Monoclinic PdV2AsTe from first principles

PdV2AsTe was derived from PdNi2AsTe (P21/m) by replacing Ni by V.

VASP relaxed the cell in r2SCAN, with PBE PAW potentials (V_sv, As, Pd, Te), a 500 eV cutoff, Gaussian smearing of 0.1 eV. A copy was also relaxed with PBEsol (VASP), the machine-learned potential SevenNet-0 and SG4 (VASP).

Computing times, on virtual CPUs of a shared Intel Xeon server
Method | k-points | One run
r2SCAN (VASP) | 5×8×4 | not given
PBEsol (VASP) | 5×8×4 | not given
SG4 (VASP) | 5×8×4 | not given
SevenNet-0 | n/a | under 1 s on 1 CPU
PBEsol+DMFT (w2dynamics) | 10×6×4 | 15 min on 16 CPUs
One run is the wall time to compute the 10-atom cell from scratch, at fixed geometry with those k-points, plus any analysis of its bands, orbitals and charges, which differs between methods. DMFT's k-points and times are for primitive cells, which can have fewer atoms, and one run covers its bands and all the iterations of its loop.

SG4 is a GGA for solids, built on the semiclassical atom's expansion to fourth order. The density of states is a broadened average over interpolated bands, and can be 20% or more from the value at the Fermi level itself.

{"space_group": "P21/m (No. 11)", "abc_angstrom": [6.323, 3.781, 7.643], "angles": [90, 91.94, 90], "sites": [["V", "2e", 0.0024, 0.25, 0.873], ["V", "2e", 0.0081, 0.25, 0.373], ["As", "2e", 0.2536, 0.25, 0.6394], ["Pd", "2e", 0.3434, 0.75, 0.4051], ["Te", "2e", 0.3051, 0.25, 0.1185]]}

At 0 K, SevenNet-0 finds no imaginary vibration in a supercell of 40 atoms.

Property | Method and value
Formation energy (eV/atom) | r2SCAN gives −0.336, PBEsol gives −0.301, SevenNet-0 gives −0.377
Volume per atom (Å³) | r2SCAN gives 18.26, PBEsol gives 17.53, SevenNet-0 gives 18.58, SG4 gives 17.41
Bulk modulus (GPa) | SevenNet-0 gives 84
Density of states at E_F (states/eV per atom) | r2SCAN gives 0.69, PBEsol gives 0.79, SG4 gives 0.78

It has no band gap in r2SCAN, and the states at the Fermi level are mainly V d. Dynamical mean-field theory (PBEsol+DMFT in w2dynamics; U = 5.1 eV and J = 0.7 eV on Pd d; U = 4.9 eV and J = 0.64 eV on V d; a static U of 2 eV on As p and 2 eV on Te p) describes the paramagnet at 600 K. Such results depend on U and J, and some true Mott insulators stay metals. The paramagnet is a Fermi liquid. It has a mass enhancement of 1.4 and no large unscreened d moment.